Tetragonal VGeO4 from first principles

This crystal was derived from VO2 (P42/mnm) by making a 2 + 2 superlattice of V and Ge (001) planes.

Method
PBEsol: plane-wave DFT (VASP), gave the structure
SevenNet-0: machine-learned potential, relaxed for itself
r2SCAN: meta-GGA DFT (VASP), at the PBEsol geometry

Computing times, on virtual CPUs of a shared server
Method | k-points | One run
PBEsol (VASP) | 6×6×4 | 3.3 min on 2 CPUs
r2SCAN (VASP) | 6×6×4 | 6.9 min on 2 CPUs
SevenNet-0 | n/a | under 1 s on 1 CPU
One run is the wall time to compute the 12-atom cell from scratch, at fixed geometry with those k-points, plus any analysis of its bands, orbitals and charges, which differs between methods.

Bulk VGeO4 (2 + 2 superlattice) was computed with parallel spins. At its relaxed geometry under PBEsol, the lower of two antiparallel starts ends within 15 meV per magnetic atom, so the true order is left open.

Structure
{"space_group": "P-421m (No. 113)", "abc_angstrom": [4.43, 4.43, 5.873], "angles": [90, 90, 90], "sites": [["O", "4e", 0.6954, 0.1954, 0.1234], ["O", "4e", 0.1955, 0.3045, 0.3721], ["Ge", "2c", 0, 0.5, 0.1238], ["V", "2c", 0.5, 0, 0.3743]]}

V has 6 O at 1.91 to 1.93 Å; Ge has 6 O at 1.90 to 1.91 Å.

Properties
Property | Method and value
Band gap (eV) | PBEsol gives 0.00, r2SCAN gives 0.69
Formation energy (eV/atom) | PBEsol gives −2.091
Spin moment per atom (μB) | PBEsol gives 0.17, r2SCAN gives 0.17
Volume per atom (Å³) | PBEsol gives 9.60, SevenNet-0 gives 10.05
Bulk modulus (GPa) | SevenNet-0 gives 210
Harmonic-mean electron mass (m_e) | r2SCAN gives 2.106

It has no band gap in PBEsol.

Stability
At 0 K, SevenNet-0 finds no imaginary vibration in a supercell of 48 atoms.